Relaxed structures: Hf5SSe9

In Hf5SSe9, one Se atom in 18 (site 7 of 9) was replaced by P, Te or I. All runs used one cell of 30 atoms, in which the atoms and the lattice relaxed.

Hf5SSe9 (P1), relaxed in r2SCAN+D3(BJ) (VASP):
30
Lattice="0.003 -3.7395 6.178 -0.0042 -3.7403 -6.1785 16.1356 1.8724 0.0094" pbc="T T T"
Hf 16.106 -1.868 -6.153
Se 2.115 -3.74 -4.603
Se 11.866 -1.868 -4.616
Se 1.069 -5.61 -1.552
Se 1.069 -1.87 -1.552
Se 13.984 -1.868 -1.578
Se 7.528 -5.609 -1.525
Se 4.295 -3.74 -1.526
Se 10.761 -3.739 -1.538
Se 7.528 -1.869 -1.524
Se 10.762 0.001 -1.538
Hf 3.208 -5.61 0.019
Hf 9.693 -5.608 0.021
Hf 6.453 -3.738 0.034
Hf 12.94 -3.738 0.002
Hf 3.208 -1.87 0.019
Hf 9.694 -1.869 0.021
Hf 16.109 -1.868 0.026
Hf 6.453 0.002 0.034
Hf 12.941 0.002 0.003
S 15.061 -3.737 1.388
S 15.061 0.003 1.389
Se 5.367 -5.608 1.582
Se 2.118 -3.739 1.575
Se 8.618 -3.739 1.58
Se 5.367 -1.868 1.582
Se 11.87 -1.868 1.562
Se 8.619 0.001 1.58
Se 13.988 -1.868 4.601
Se 4.298 -3.74 4.652

Hf5SSe9 (P1), relaxed in rev-vdW-DF2 (VASP):
30
Lattice="0.0027 -3.734 6.1449 -0.0038 -3.7351 -6.1456 16.0913 1.8696 0.0085" pbc="T T T"
Hf 16.062 -1.866 -6.112
Se 11.832 -1.865 -4.556
Se 2.114 -3.734 -4.541
Se 1.062 -5.602 -1.576
Se 7.506 -5.601 -1.556
Se 4.28 -3.735 -1.556
Se 10.733 -3.734 -1.567
Se 1.063 -1.867 -1.575
Se 7.507 -1.867 -1.556
Se 13.946 -1.866 -1.601
Se 10.733 0 -1.567
Hf 3.199 -5.602 0.017
Hf 9.666 -5.601 0.018
Hf 6.435 -3.733 0.029
Hf 12.904 -3.733 0.004
Hf 3.199 -1.867 0.018
Hf 9.667 -1.866 0.018
Hf 16.065 -1.865 0.033
Hf 6.435 0.002 0.03
Hf 12.905 0.002 0.004
S 15.021 -3.731 1.414
S 15.021 0.003 1.414
Se 5.355 -5.599 1.605
Se 2.117 -3.734 1.604
Se 8.595 -3.733 1.603
Se 5.355 -1.865 1.606
Se 11.835 -1.865 1.589
Se 8.596 0.001 1.604
Se 13.95 -1.865 4.544
Se 4.284 -3.735 4.59

P substituting for Se (site 7 of 9) in Hf5SSe9 (P1), 1 in 18, relaxed in r2SCAN+D3(BJ) (VASP):
30
Lattice="-0.0044 -3.7162 6.1379 0.0048 -3.714 -6.1365 16.1002 1.8567 -0.0133" pbc="T T T"
Hf 0.021 -3.714 -6.107
Se 2.153 -3.713 -4.574
Se 11.844 -1.856 -4.58
Se 1.063 -5.573 -1.569
Se 10.737 -3.716 -1.551
Se 1.063 -1.857 -1.57
Se 13.95 -1.859 -1.601
Se 7.511 -5.578 -1.543
P 4.292 -3.716 -1.451
Se 7.511 -1.855 -1.542
Se 10.734 -0.002 -1.55
Hf 9.652 -5.564 0.016
Hf 3.239 -5.519 -0.031
Hf 6.356 -3.715 -0.012
Hf 12.924 -3.722 -0.008
Hf 3.238 -1.912 -0.032
Hf 9.656 -1.866 0.018
Hf 16.082 -1.857 0
Hf 6.425 -0.001 0.021
Hf 12.915 0.004 -0.009
S 15.034 -3.714 1.376
S 15.033 0 1.374
Se 5.355 -5.592 1.6
Se 2.101 -3.715 1.583
Se 8.578 -3.716 1.574
Se 11.841 -1.859 1.554
Se 5.354 -1.837 1.599
Se 8.596 0 1.581
Se 13.952 -1.86 4.541
Se 4.301 -3.718 4.576

P substituting for Se (site 7 of 9) in Hf5SSe9 (P1), 1 in 18, relaxed in rev-vdW-DF2 (VASP):
30
Lattice="-0.0066 -3.7095 6.1046 0.0073 -3.7071 -6.1031 16.05 1.8527 -0.0193" pbc="T T T"
Hf 0.03 -3.707 -6.062
Se 2.16 -3.707 -4.51
Se 11.807 -1.852 -4.521
Se 1.054 -5.564 -1.594
Se 7.488 -5.568 -1.578
Se 10.705 -3.709 -1.582
Se 1.054 -1.851 -1.594
Se 7.486 -1.852 -1.578
Se 13.908 -1.857 -1.627
Se 10.701 -0.003 -1.581
P 4.273 -3.71 -1.486
Hf 9.619 -5.555 0.009
Hf 3.23 -5.51 -0.036
Hf 6.334 -3.708 -0.023
Hf 12.887 -3.716 -0.008
Hf 3.229 -1.908 -0.038
Hf 9.624 -1.864 0.013
Hf 16.036 -1.855 0.003
Hf 6.401 -0.002 0.015
Hf 12.877 0.005 -0.007
S 14.991 -3.707 1.4
S 14.989 -0.001 1.397
Se 5.341 -5.582 1.621
Se 2.103 -3.709 1.61
Se 8.545 -3.71 1.594
Se 11.8 -1.856 1.579
Se 5.341 -1.832 1.621
Se 8.569 0.001 1.603
Se 4.281 -3.711 4.508
Se 13.905 -1.858 4.482

Te substituting for Se (site 7 of 9) in Hf5SSe9 (P1), 1 in 18, relaxed in r2SCAN+D3(BJ) (VASP):
30
Lattice="0.0026 -3.7504 6.235 -0.0038 -3.7517 -6.2358 16.1844 1.8781 0.0086" pbc="T T T"
Hf 16.134 -1.875 -6.209
Se 2.09 -3.75 -4.655
Se 11.906 -1.876 -4.655
Te 4.31 -3.751 -1.786
Se 14.019 -1.875 -1.56
Se 1.047 -5.631 -1.54
Se 7.581 -5.636 -1.523
Se 10.799 -3.75 -1.521
Se 1.047 -1.871 -1.54
Se 7.58 -1.864 -1.523
Se 10.804 0 -1.523
Hf 3.195 -5.649 0.035
Hf 9.734 -5.628 0.035
Hf 6.52 -3.749 0.041
Hf 12.978 -3.748 0.023
Hf 3.197 -1.853 0.036
Hf 9.735 -1.871 0.035
Hf 16.145 -1.873 0.037
Hf 6.485 0.002 0.022
Hf 12.977 0.002 0.023
S 15.099 -3.746 1.401
S 15.102 0.001 1.4
Se 5.388 -5.609 1.553
Se 2.133 -3.751 1.572
Se 8.666 -3.75 1.592
Se 5.388 -1.889 1.554
Se 11.907 -1.87 1.581
Se 8.642 0.001 1.589
Se 4.312 -3.751 4.724
Se 14.011 -1.871 4.671

Te substituting for Se (site 7 of 9) in Hf5SSe9 (P1), 1 in 18, relaxed in rev-vdW-DF2 (VASP):
30
Lattice="0.0035 -3.7443 6.1976 -0.0046 -3.7461 -6.1987 16.1361 1.8751 0.0108" pbc="T T T"
Hf 16.086 -1.873 -6.165
Se 2.083 -3.744 -4.589
Se 11.869 -1.874 -4.592
Te 4.295 -3.745 -1.804
Se 1.043 -5.62 -1.564
Se 7.554 -5.626 -1.552
Se 10.766 -3.745 -1.551
Se 1.043 -1.87 -1.563
Se 7.552 -1.863 -1.553
Se 13.98 -1.872 -1.584
Se 10.771 0 -1.555
Hf 3.186 -5.64 0.039
Hf 9.703 -5.62 0.031
Hf 6.5 -3.743 0.047
Hf 12.94 -3.743 0.022
Hf 3.187 -1.851 0.041
Hf 9.706 -1.868 0.03
Hf 16.096 -1.87 0.048
Hf 6.466 0.001 0.019
Hf 12.938 0.002 0.023
S 15.054 -3.741 1.427
S 15.058 0.002 1.425
Se 5.373 -5.601 1.581
Se 2.13 -3.745 1.606
Se 8.644 -3.744 1.616
Se 5.375 -1.884 1.585
Se 11.869 -1.866 1.605
Se 8.618 0.001 1.613
Se 13.971 -1.867 4.608
Se 4.298 -3.745 4.662

I substituting for Se (site 7 of 9) in Hf5SSe9 (P1), 1 in 18, relaxed in r2SCAN+D3(BJ) (VASP):
30
Lattice="0.0064 -3.7436 6.2673 -0.0018 -3.7256 -6.2562 16.165 1.8575 0.0081" pbc="T T T"
Se 11.894 -1.871 -4.677
Se 2.053 -3.725 -4.622
I 4.319 -3.739 -1.787
Se 14.007 -1.874 -1.577
Se 10.794 -0.004 -1.552
Se 1.063 -5.606 -1.539
Se 7.57 -5.607 -1.515
Se 10.797 -3.739 -1.534
Se 1.063 -1.862 -1.547
Se 7.574 -1.874 -1.517
Hf 9.764 -5.626 0.033
Hf 16.063 -5.607 0.008
Hf 12.959 -3.734 0.018
Hf 9.756 -1.852 0.027
Hf 16.122 -1.878 0.032
Hf 6.483 -0.002 0.036
Hf 12.973 -0.015 0.017
Hf 3.144 -5.686 0.082
Hf 6.638 -3.738 0.107
Hf 3.135 -1.784 0.081
S 15.083 -3.747 1.414
S 15.079 -0.01 1.404
Se 5.362 -1.913 1.537
Se 5.37 -5.572 1.551
Se 2.126 -3.737 1.574
Se 8.692 -3.743 1.633
Se 11.9 -1.876 1.595
Se 8.638 -0.005 1.593
Se 13.998 -1.885 4.664
Se 4.293 -3.743 4.761

I substituting for Se (site 7 of 9) in Hf5SSe9 (P1), 1 in 18, relaxed in rev-vdW-DF2 (VASP):
30
Lattice="0.0054 -3.7378 6.2325 -0.0016 -3.7183 -6.2207 16.1188 1.8557 0.0063" pbc="T T T"
Se 2.044 -3.717 -4.561
Se 11.859 -1.866 -4.616
I 4.307 -3.732 -1.796
Se 1.055 -5.594 -1.562
Se 10.768 -3.732 -1.566
Se 1.057 -1.862 -1.57
Se 13.966 -1.869 -1.606
Se 10.763 -0.002 -1.586
Se 7.545 -5.599 -1.547
Se 7.553 -1.869 -1.549
Hf 9.74 -5.615 0.029
Hf 16.009 -5.595 0.009
Hf 12.918 -3.724 0.018
Hf 16.071 -1.874 0.036
Hf 9.73 -1.846 0.022
Hf 6.467 0 0.034
Hf 12.936 -0.015 0.015
Hf 3.133 -5.676 0.085
Hf 6.625 -3.731 0.103
Hf 3.123 -1.782 0.084
S 15.039 -3.74 1.439
S 15.034 -0.007 1.43
Se 5.358 -5.56 1.577
Se 2.121 -3.73 1.606
Se 5.349 -1.911 1.56
Se 11.866 -1.871 1.621
Se 8.616 -0.004 1.617
Se 8.672 -3.735 1.657
Se 13.957 -1.882 4.6
Se 4.278 -3.736 4.7
